Relaxed structures: TaW2Mo2

Films of TaW2Mo2 with (110) faces were cut to different thicknesses. Each has the bulk's composition, and bare surfaces. Indices refer to the conventional cell of the ordered crystal (I4/mmm). The in-plane lattice was held at the bulk's, and all atoms relaxed.

The (110) surface of TaW2Mo2 (I4/mmm), 4.5 Å film, relaxed in PBE (Quantum ESPRESSO):
10
Lattice="4.5128 0 0 -2.2564 8.0228 0 0 0 15.259" pbc="T T F"
Ta 2.256 0 6.514
W 0 1.664 6.607
Mo 2.256 3.182 6.609
Mo 0 4.841 6.609
W 2.256 6.359 6.607
Mo 0 3.182 8.65
Mo 2.256 4.841 8.65
Ta 0 0 8.745
W 2.256 1.664 8.652
W 0 6.359 8.652

The (110) surface of TaW2Mo2 (I4/mmm), 6.8 Å film, relaxed in PBE (Quantum ESPRESSO):
15
Lattice="4.5128 0 0 -2.2564 8.0228 0 0 0 17.518" pbc="T T F"
Ta 2.256 0 6.469
W 0 1.681 6.591
Mo 2.256 3.17 6.594
Mo 0 4.853 6.594
W 2.256 6.342 6.591
Ta 0 0 8.759
W 2.256 1.632 8.759
Mo 0 3.208 8.759
Mo 2.256 4.815 8.759
W 0 6.391 8.759
W 0 1.681 10.927
Mo 2.256 3.17 10.924
Mo 0 4.853 10.924
W 2.256 6.342 10.927
Ta 2.256 0 11.049

The (110) surface of TaW2Mo2 (I4/mmm), 9.0 Å film, relaxed in PBE (Quantum ESPRESSO):
20
Lattice="4.5128 0 0 -2.2564 8.0228 0 0 0 19.777" pbc="T T F"
Ta 2.256 0 6.492
W 0 1.679 6.593
Mo 2.256 3.188 6.6
Mo 0 4.835 6.6
W 2.256 6.343 6.593
Ta 0 0 8.748
W 2.256 1.646 8.755
Mo 0 3.21 8.756
Mo 2.256 4.813 8.756
W 0 6.377 8.755
Ta 2.256 0 11.029
W 0 1.646 11.022
Mo 2.256 3.21 11.021
Mo 0 4.813 11.021
W 2.256 6.377 11.022
W 2.256 1.679 13.184
Mo 0 3.188 13.177
Mo 2.256 4.835 13.177
W 0 6.343 13.184
Ta 0 0 13.285
